Relaxed structures from a DFT study of Na on Hf's site in HfZrO4 (Cmmm)

They can include metastable forms and reference structures, such as a clean host or a free molecule. Learned potentials proposed many of the starting structures, and made any amorphous part.

A periodic cell (Hf11NaO48Zr12, net moment 1 μB), relaxed in HSE06:
72
Lattice="6.855 -6.8707 0 -6.855 -6.8707 0 0 0 -9.7154" pbc="T T T"
O -1.341 -10.342 -9.691
O -2.22 -6.864 -9.702
O 4.597 -6.836 -9.711
O -5.32 -5.975 -8.884
O 0.535 -12.459 -8.15
Zr 0.006 -10.12 -8.132
O 3.413 -8.977 -8.094
O -3.473 -8.939 -8.125
O -0.064 -8.153 -8.107
Zr 3.416 -6.864 -8.142
O -0.054 -5.561 -8.104
O -3.351 -4.758 -8.087
O 3.393 -4.751 -8.104
Zr -0.006 -3.41 -8.1
Zr -3.315 -6.861 -7.963
O 0.015 -1.442 -7.926
O -1.33 -10.375 -6.553
O 1.331 -10.296 -6.521
Hf 3.434 -10.293 -6.475
O -4.746 -6.915 -6.458
O 2.096 -6.869 -6.455
Hf 0.059 -6.823 -6.455
O 4.792 -6.828 -6.52
O -1.348 -3.49 -6.454
O 1.341 -3.528 -6.463
Hf 3.404 -3.447 -6.488
O -2.091 -6.861 -6.436
Hf -0.004 -0.185 -6.405
O 0.039 -12.437 -4.895
Zr -0.012 -10.372 -4.884
O -3.44 -8.974 -4.877
O 3.463 -8.967 -4.862
O -0.003 -8.232 -4.913
Zr -3.52 -6.866 -4.87
Zr 3.479 -6.86 -4.867
O -3.482 -4.77 -4.863
O 3.46 -4.76 -4.87
O 0.003 -5.586 -4.839
Zr -0.011 -3.503 -4.847
O 0.029 -1.393 -4.845
O -1.347 -10.282 -3.273
O 1.326 -10.25 -3.272
Hf 0.09 -6.975 -3.256
O -2.053 -6.889 -3.325
O 2.114 -6.894 -3.276
O -1.366 -3.521 -3.265
O 1.35 -3.537 -3.271
Hf 3.418 -3.432 -3.256
Hf 0.013 -13.719 -3.167
Hf 3.413 -10.296 -3.248
O -4.698 -6.868 -3.196
O 4.771 -6.858 -3.245
O 0.05 -1.47 -1.869
Zr -3.202 -6.865 -1.778
O 0.034 -12.352 -1.747
O -0.07 -5.587 -1.674
Zr -0.007 -10.393 -1.633
O 3.442 -8.985 -1.632
O -3.467 -8.932 -1.603
O -0.09 -8.2 -1.609
Zr 3.462 -6.862 -1.602
O -3.472 -4.8 -1.605
O 3.43 -4.745 -1.638
Zr 0 -3.417 -1.644
Na -0.184 -0.285 -0.092
Hf 3.435 -10.292 -0.007
O 1.334 -10.221 -0.007
O 2.015 -6.869 -0.022
Hf -0.01 -6.807 -0.048
O 1.33 -3.47 -0.012
Hf 3.413 -3.451 -0.01
O -1.341 -3.431 -0.018

A periodic cell (Hf11NaO48Zr12, charge -1), relaxed in DD-RSH-CAM:
72
Lattice="6.855 -6.8707 0 -6.855 -6.8707 0 0 0 -9.7154" pbc="T T T"
O -1.314 -10.342 -9.688
O -2.259 -6.869 -9.712
O 4.565 -6.839 -9.709
Hf -3.396 -3.422 -9.71
O -5.276 -6.235 -8.844
O 0.521 -12.48 -8.113
Zr 0.077 -10.236 -8.126
O 3.407 -8.964 -8.096
O -3.47 -8.939 -8.119
O -0.017 -8.216 -8.109
Zr 3.386 -6.857 -8.141
O -0.052 -5.593 -8.108
O -3.304 -4.706 -8.063
O 3.395 -4.738 -8.107
Zr 0.007 -3.433 -8.098
Zr -3.456 -6.807 -8.02
O -0.057 -1.493 -7.887
O -1.304 -10.387 -6.559
Hf -3.429 -10.295 -6.497
O 1.353 -10.258 -6.474
Hf 0.01 -6.863 -6.469
O -2.132 -6.841 -6.479
O 4.757 -6.815 -6.527
O 1.357 -3.523 -6.462
Hf -3.393 -3.406 -6.469
Hf -0.007 -0.125 -6.479
O -4.758 -6.929 -6.385
O 2.074 -6.869 -6.449
O -1.328 -3.506 -6.44
O 0.001 -12.424 -4.896
Zr -0.004 -10.369 -4.876
O -3.407 -8.974 -4.872
O -0.039 -8.221 -4.891
Zr -3.465 -6.859 -4.883
Zr 3.467 -6.847 -4.878
O -0.007 -5.583 -4.86
O -3.46 -4.754 -4.858
O 3.466 -4.748 -4.871
Zr 0.002 -3.47 -4.856
O 0.006 -1.371 -4.88
O 3.481 -8.954 -4.85
Hf -3.424 -10.3 -3.255
O -1.341 -10.273 -3.266
O 1.338 -10.249 -3.276
O -2.061 -6.872 -3.278
Hf 0.083 -6.931 -3.252
O 2.107 -6.877 -3.28
O -1.346 -3.513 -3.265
O 1.358 -3.525 -3.272
Hf 3.428 -10.285 -3.245
Hf -6.854 -6.869 -3.2
O -4.711 -6.868 -3.227
O 4.748 -6.858 -3.247
O 0.034 -1.464 -1.864
O 0.017 -12.334 -1.815
Zr -3.261 -6.85 -1.785
Zr 0.001 -10.395 -1.639
O 3.448 -8.981 -1.627
O -3.461 -8.932 -1.607
O -0.069 -8.2 -1.625
Zr 3.453 -6.858 -1.602
O -0.055 -5.591 -1.646
O -3.455 -4.781 -1.611
O 3.435 -4.734 -1.632
Zr 0.015 -3.407 -1.642
Na -0.174 -0.208 -0.063
Hf -3.419 -10.3 -0.004
O 1.359 -10.263 -0.023
Hf -0.034 -6.86 -0.034
O 2.001 -6.869 -0.028
O 1.341 -3.452 -0.01
O -1.32 -3.438 -0.024

A periodic cell (Hf11NaO48Zr12, charge -3), relaxed in DD-RSH-CAM:
72
Lattice="6.855 -6.8707 0 -6.855 -6.8707 0 0 0 -9.7154" pbc="T T T"
Zr -0.004 -10.354 -8.092
O -3.432 -8.991 -8.093
O 3.43 -8.991 -8.093
O -0.005 -8.19 -8.092
Zr -3.462 -6.872 -8.128
Zr 3.454 -6.872 -8.127
O -0.003 -5.554 -8.092
O -3.438 -4.754 -8.095
O 3.426 -4.753 -8.095
Zr -0.004 -3.389 -8.092
O 0.002 -12.296 -7.886
O -0.008 -1.449 -7.884
O -1.351 -10.248 -6.457
O 1.345 -10.243 -6.457
O -4.738 -6.874 -6.472
O -2.093 -6.871 -6.461
Hf -0.004 -6.871 -6.485
O 2.086 -6.873 -6.461
O 4.73 -6.868 -6.472
Hf 6.851 -6.871 -6.517
O -1.352 -3.501 -6.457
O 1.345 -3.498 -6.457
Hf -3.431 -3.438 -6.475
Hf 3.424 -3.438 -6.476
O -0.002 -12.387 -4.859
Zr -0.003 -10.324 -4.86
O -3.461 -8.982 -4.859
O 3.457 -8.982 -4.859
O -0.005 -8.196 -4.859
Zr -3.415 -6.874 -4.86
Zr 3.408 -6.872 -4.859
O -0.002 -5.548 -4.859
O -3.464 -4.763 -4.859
O 3.453 -4.763 -4.859
Zr -0.004 -3.418 -4.859
O -0.004 -1.356 -4.859
O -1.351 -10.247 -3.261
O 1.345 -10.243 -3.261
O -2.093 -6.871 -3.258
O 2.085 -6.873 -3.257
O -1.352 -3.5 -3.261
O 1.345 -3.497 -3.261
Hf 3.424 -10.308 -3.243
O -4.737 -6.873 -3.247
Hf -0.004 -6.871 -3.234
O 4.731 -6.87 -3.246
Hf 6.851 -6.871 -3.201
Hf 3.424 -3.437 -3.243
O 0 -12.295 -1.832
O -0.006 -1.448 -1.834
Zr -0.003 -10.353 -1.628
O -3.433 -8.99 -1.625
O 3.43 -8.991 -1.625
O -0.005 -8.189 -1.626
Zr -3.462 -6.871 -1.593
Zr 3.454 -6.872 -1.591
O -0.002 -5.554 -1.627
O -3.438 -4.753 -1.624
O 3.426 -4.753 -1.624
Zr -0.004 -3.389 -1.627
O -1.342 -10.305 -0.002
O 1.336 -10.3 -0.002
Hf 3.424 -10.306 -0.001
O -4.621 -6.878 -0.002
O -2.071 -6.868 -0.003
Hf -0.004 -6.872 -0.002
O 2.064 -6.874 -0.002
O 4.614 -6.87 -0.001
Na 6.851 -6.868 -0.001
O -1.343 -3.442 -0.002
O 1.335 -3.438 -0.001
Hf 3.424 -3.436 -0.002

A periodic cell (Hf11NaO48Zr12, charge -2, net moment 1 μB), relaxed in DD-RSH-CAM:
72
Lattice="6.855 -6.8707 0 -6.855 -6.8707 0 0 0 -9.7154" pbc="T T T"
O -1.334 -10.297 -9.692
O 1.326 -10.294 -9.693
O -4.625 -6.862 -9.711
O 4.618 -6.859 -9.711
Zr -0.004 -10.128 -8.102
O -3.427 -8.99 -8.092
O 3.421 -8.99 -8.091
O -0.004 -8.14 -8.098
Zr -3.45 -6.876 -8.133
Zr 3.443 -6.876 -8.132
O -0.003 -5.541 -8.091
O -3.427 -4.758 -8.1
O 3.418 -4.758 -8.1
Zr -0.004 -3.398 -8.095
O -0.001 -12.321 -7.932
O -0.006 -1.454 -7.881
O -1.338 -10.28 -6.501
O 1.33 -10.281 -6.502
O -2.092 -6.861 -6.459
O 2.084 -6.862 -6.46
O -4.77 -6.847 -6.49
Hf -0.004 -6.821 -6.46
O 4.762 -6.845 -6.49
Hf -3.424 -3.45 -6.481
O -1.348 -3.508 -6.453
O 1.34 -3.505 -6.453
Hf 3.416 -3.45 -6.481
Hf -0.003 -0.137 -6.411
O -0.004 -12.414 -4.859
Zr -0.003 -10.357 -4.87
O -3.46 -8.979 -4.876
O 3.453 -8.979 -4.876
O -0.003 -8.211 -4.889
Zr -3.415 -6.868 -4.856
Zr 3.408 -6.868 -4.856
O -3.47 -4.761 -4.857
O 3.461 -4.761 -4.858
O -0.003 -5.56 -4.839
Zr -0.004 -3.471 -4.844
O -0.004 -1.382 -4.83
O -1.34 -10.249 -3.268
O 1.332 -10.247 -3.268
O -2.095 -6.884 -3.265
O 2.088 -6.886 -3.265
O -1.354 -3.498 -3.262
O 1.346 -3.497 -3.262
Hf -0.004 -13.727 -3.163
Hf -3.428 -10.298 -3.245
Hf 3.421 -10.298 -3.245
O -4.743 -6.877 -3.247
Hf -0.004 -6.928 -3.236
O 4.735 -6.875 -3.247
O -0.002 -12.298 -1.802
O -0.005 -1.451 -1.828
O -0.003 -5.554 -1.66
Zr -0.003 -10.359 -1.625
O -3.43 -8.988 -1.621
O 3.424 -8.988 -1.621
O -0.005 -8.19 -1.606
Zr -3.468 -6.868 -1.592
Zr 3.461 -6.868 -1.591
O -3.443 -4.75 -1.63
O 3.435 -4.75 -1.631
Zr -0.004 -3.387 -1.631
O -2.066 -6.864 -0.003
O 2.059 -6.866 -0.003
Hf -0.003 -6.794 -0.038
Hf -3.424 -3.442 -0.004
O -1.341 -3.449 -0.004
O 1.333 -3.448 -0.004
Hf 3.416 -3.442 -0.004
Na -0.003 -0.078 -0.016

A periodic cell (Hf11NaO48Zr12, charge +1), relaxed in DD-RSH-CAM:
72
Lattice="6.855 -6.8707 0 -6.855 -6.8707 0 0 0 -9.7154" pbc="T T T"
O -1.348 -10.373 -9.682
O -2.242 -6.835 -9.679
O -4.94 -5.693 -8.69
O -3.842 -4.915 -8.192
O 0.713 -12.339 -8.073
Zr 0 -10.126 -8.126
O -3.449 -9.038 -8.114
O 3.43 -9.046 -8.106
O -0.103 -8.151 -8.109
Zr 3.45 -6.891 -8.146
O -0.031 -5.563 -8.1
O 3.378 -4.799 -8.111
Zr -0.025 -3.401 -8.108
Zr -3.229 -7.094 -7.931
O 0.038 -1.429 -7.938
O -1.338 -10.408 -6.559
O 1.311 -10.18 -6.484
O -4.69 -6.999 -6.471
O 2.131 -6.909 -6.461
Hf 0.098 -6.828 -6.455
O 4.805 -6.831 -6.526
O -1.413 -3.544 -6.501
O 1.316 -3.534 -6.467
Hf 3.385 -3.535 -6.467
Hf 3.371 -10.201 -6.397
O -2.062 -6.862 -6.422
Hf 0.038 -0.154 -6.43
O 0.073 -12.434 -4.897
Zr -0.037 -10.356 -4.875
O -3.433 -8.997 -4.9
O 3.464 -8.982 -4.856
O -0.017 -8.213 -4.898
Zr -3.508 -6.884 -4.856
Zr 3.495 -6.846 -4.863
O 0.023 -5.574 -4.853
O -3.517 -4.774 -4.898
Zr -0.042 -3.493 -4.859
O 0.026 -1.377 -4.876
O 3.444 -4.774 -4.841
Hf -3.461 -10.263 -3.255
O -1.37 -10.272 -3.27
O 1.311 -10.245 -3.276
O -2.05 -6.873 -3.322
Hf 0.102 -6.949 -3.256
O 2.132 -6.897 -3.284
O 4.776 -6.86 -3.253
Hf -3.471 -3.494 -3.256
O -1.386 -3.524 -3.277
O 1.318 -3.505 -3.279
Hf -6.833 -6.858 -3.163
O -4.677 -6.891 -3.192
O 0.056 -12.329 -1.776
Zr -3.184 -6.875 -1.78
O 0.025 -1.45 -1.828
O 3.428 -8.984 -1.686
O -0.058 -5.576 -1.665
O 3.417 -4.752 -1.662
Zr -0.035 -10.371 -1.64
O -3.457 -8.939 -1.579
O -0.108 -8.178 -1.613
Zr 3.476 -6.843 -1.623
O -3.485 -4.794 -1.606
Zr -0.025 -3.397 -1.649
Hf 3.404 -10.181 -0.112
O 1.316 -10.179 -0.027
O 2.039 -6.899 -0.028
O 4.602 -6.877 -0.012
Hf 0.019 -6.799 -0.044
O -1.392 -3.477 0.001
O 1.311 -3.473 -0.021
Hf 3.398 -3.524 -0.028
Na -0.115 -0.119 -0.049

A periodic cell (Hf11NaO48Zr12, net moment 1 μB), relaxed in DD-RSH-CAM:
72
Lattice="6.855 -6.8707 0 -6.855 -6.8707 0 0 0 -9.7154" pbc="T T T"
O -1.331 -10.333 -9.693
O -2.238 -6.867 -9.708
O 4.58 -6.845 -9.713
O -5.355 -5.975 -8.859
O 0.511 -12.46 -8.133
Zr 0.013 -10.116 -8.13
O 3.414 -8.98 -8.095
O -3.471 -8.942 -8.124
O -0.056 -8.154 -8.108
Zr 3.413 -6.867 -8.141
O -0.053 -5.565 -8.103
O -3.358 -4.762 -8.091
O 3.398 -4.749 -8.107
Zr -0.002 -3.412 -8.099
Zr -3.311 -6.86 -7.956
O 0.017 -1.447 -7.917
O -1.321 -10.369 -6.551
O 1.33 -10.293 -6.516
O 2.099 -6.868 -6.458
Hf 0.062 -6.826 -6.457
O 4.783 -6.83 -6.52
O -1.341 -3.495 -6.454
O 1.34 -3.525 -6.463
Hf 3.407 -3.451 -6.488
Hf -3.415 -3.423 -6.478
O -4.74 -6.917 -6.446
O -2.096 -6.865 -6.439
Hf -0.008 -0.185 -6.408
O 0.033 -12.442 -4.894
Zr -0.007 -10.371 -4.882
O -3.437 -8.978 -4.878
O 3.463 -8.974 -4.864
O -0.002 -8.225 -4.91
Zr -3.515 -6.869 -4.857
Zr 3.476 -6.864 -4.869
O -3.478 -4.769 -4.867
O 3.468 -4.759 -4.871
O 0.006 -5.584 -4.847
Zr -0.008 -3.499 -4.847
O 0.028 -1.385 -4.845
O -1.341 -10.276 -3.274
O 1.327 -10.254 -3.275
Hf 0.092 -6.964 -3.257
O -2.048 -6.887 -3.324
O 2.118 -6.89 -3.278
O -1.358 -3.522 -3.267
O 1.349 -3.536 -3.271
Hf 3.422 -3.435 -3.257
Hf 0.005 -13.723 -3.163
Hf 3.417 -10.3 -3.25
O -4.701 -6.867 -3.201
O 4.759 -6.861 -3.247
O 0.047 -1.47 -1.866
O 0.026 -12.343 -1.764
Zr -3.201 -6.865 -1.797
O -0.065 -5.588 -1.668
Zr -0.003 -10.388 -1.637
O 3.435 -8.991 -1.634
O -3.458 -8.934 -1.605
O -0.082 -8.192 -1.612
Zr 3.457 -6.864 -1.607
O -3.465 -4.798 -1.603
O 3.431 -4.742 -1.637
Zr 0.003 -3.413 -1.648
Na -0.207 -0.283 -0.09
Hf 3.443 -10.288 -0.007
O 1.333 -10.234 -0.005
O 2.015 -6.866 -0.023
Hf -0.009 -6.807 -0.046
O 1.33 -3.463 -0.013
Hf 3.418 -3.452 -0.012
O -1.332 -3.431 -0.018
